Relaxed structures: Y2AgSn

In Y2AgSn, every Ag atom was replaced by Li or Cu. Each began in the structure of Y2AgSn, and the atoms and the lattice relaxed within its symmetry.

Y2AgSn (P4/mmm), relaxed in GAM (VASP) (doubtful: it relaxed to a cell whose proportions differ from the given one's by over 8%):
{"group": "P4/mmm", "cell": {"a": 5.269, "c": 3.751}, "sites": [["Ag", "1a", 0, 0, 0], ["Sn", "1c", 0.5, 0.5, 0], ["Y", "2e", 0, 0.5, 0.5]]}

Y2AgSn (P4/mmm), relaxed in HSE06 (our DFT code):
{"group": "P4/mmm", "cell": {"a": 5.02, "c": 4.041}, "sites": [["Ag", "1a", 0, 0, 0], ["Sn", "1c", 0.5, 0.5, 0], ["Y", "2e", 0, 0.5, 0.5]]}

Y2LiSn (P4/mmm), relaxed in PBEsol (our DFT code):
{"group": "P4/mmm", "cell": {"a": 4.858, "c": 4.19}, "sites": [["Li", "1a", 0, 0, 0], ["Sn", "1c", 0.5, 0.5, 0], ["Y", "2e", 0, 0.5, 0.5]]}

Y2LiSn (P4/mmm), relaxed in GAM (VASP) (doubtful: it relaxed to a cell whose proportions differ from the given one's by over 8%):
{"group": "P4/mmm", "cell": {"a": 5.244, "c": 3.795}, "sites": [["Li", "1a", 0, 0, 0], ["Sn", "1c", 0.5, 0.5, 0], ["Y", "2e", 0, 0.5, 0.5]]}

Y2LiSn (P4/mmm), relaxed in HSE06 (our DFT code):
{"group": "P4/mmm", "cell": {"a": 4.939, "c": 4.206}, "sites": [["Li", "1a", 0, 0, 0], ["Sn", "1c", 0.5, 0.5, 0], ["Y", "2e", 0, 0.5, 0.5]]}

Y2CuSn (P4/mmm), unstable to distortion according to a learned potential, relaxed in PBEsol (our DFT code):
{"group": "P4/mmm", "cell": {"a": 4.894, "c": 3.867}, "sites": [["Cu", "1a", 0, 0, 0], ["Sn", "1c", 0.5, 0.5, 0], ["Y", "2e", 0, 0.5, 0.5]]}

Y2CuSn (P4/mmm), unstable to distortion according to a learned potential, relaxed in GAM (VASP) (doubtful: it relaxed to a cell whose proportions differ from the given one's by over 8%):
{"group": "P4/mmm", "cell": {"a": 5.142, "c": 3.718}, "sites": [["Cu", "1a", 0, 0, 0], ["Sn", "1c", 0.5, 0.5, 0], ["Y", "2e", 0, 0.5, 0.5]]}

Y2CuSn (P4/mmm), unstable to distortion according to a learned potential, relaxed in HSE06 (our DFT code):
{"group": "P4/mmm", "cell": {"a": 4.934, "c": 3.986}, "sites": [["Cu", "1a", 0, 0, 0], ["Sn", "1c", 0.5, 0.5, 0], ["Y", "2e", 0, 0.5, 0.5]]}

Y2CuSn (P4/mmm), held on the lattice of Y2AgSn, relaxed in r2SCAN (our DFT code):
{"group": "P4/mmm", "cell": {"a": 5.045, "c": 3.98}, "sites": [["Cu", "1a", 0, 0, 0], ["Sn", "1c", 0.5, 0.5, 0], ["Y", "2e", 0, 0.5, 0.5]]}

Y2CuSn (P4/mmm), held on the lattice of Y2AgSn, relaxed in PBEsol (our DFT code):
{"group": "P4/mmm", "cell": {"a": 4.984, "c": 3.924}, "sites": [["Cu", "1a", 0, 0, 0], ["Sn", "1c", 0.5, 0.5, 0], ["Y", "2e", 0, 0.5, 0.5]]}

Y2CuSn (P4/mmm), held on the lattice of Y2AgSn, relaxed in GAM (VASP) (doubtful: it relaxed to a cell whose proportions differ from the given one's by over 8%):
{"group": "P4/mmm", "cell": {"a": 5.27, "c": 3.749}, "sites": [["Cu", "1a", 0, 0, 0], ["Sn", "1c", 0.5, 0.5, 0], ["Y", "2e", 0, 0.5, 0.5]]}

Y2CuSn (P4/mmm), held on the lattice of Y2AgSn, relaxed in HSE06 (our DFT code):
{"group": "P4/mmm", "cell": {"a": 5.023, "c": 4.037}, "sites": [["Cu", "1a", 0, 0, 0], ["Sn", "1c", 0.5, 0.5, 0], ["Y", "2e", 0, 0.5, 0.5]]}
